Crystal record: TiMoS4 (P2/m)

TiMoS4 was modelled from WMoS4 (P2/m; itself made from MoS2 by substitution) by replacing W by Ti.

Structure relaxed by PBE+D3(BJ) in the program VASP.

Computing times, on virtual CPUs of a shared server
Method | k-points | One run
PBE+D3(BJ) (VASP) | 7×12×7 | 4 min on 1 CPU
One run is the wall time to compute the 6-atom cell from scratch, at fixed geometry with those k-points, plus any analysis of its bands, orbitals and charges, which differs between methods.

A machine-learned potential finds that this structure, once disturbed, distorts and gains at least 15 meV per atom. The density of states is a broadened average over interpolated bands, and can be 20% or more from the value at the Fermi level itself. The formation energy's elemental references include the S8 molecule.

{"space_group": "P2/m (No. 10)", "abc_angstrom": [5.603, 3.241, 6.177], "angles": [90, 107.8, 90], "sites": [["S", "2m", 0.2487, 0, 0.743], ["S", "2n", 0.2552, 0.5, 0.2591], ["Mo", "1a", 0, 0, 0], ["Ti", "1e", 0.5, 0.5, 0]]}

Formation energy (eV/atom): PBE+D3(BJ) gives −1.039
Volume per atom (Å³): PBE+D3(BJ) gives 17.80
Density of states at E_F (states/eV per atom): PBE+D3(BJ) gives 0.54

It has no band gap in PBE+D3(BJ), and the states at the Fermi level are mainly Mo d, S p and Ti d. The tight-binding model GFN1-xTB disagrees on the density of states at E_F, giving 1.40 states/eV per atom.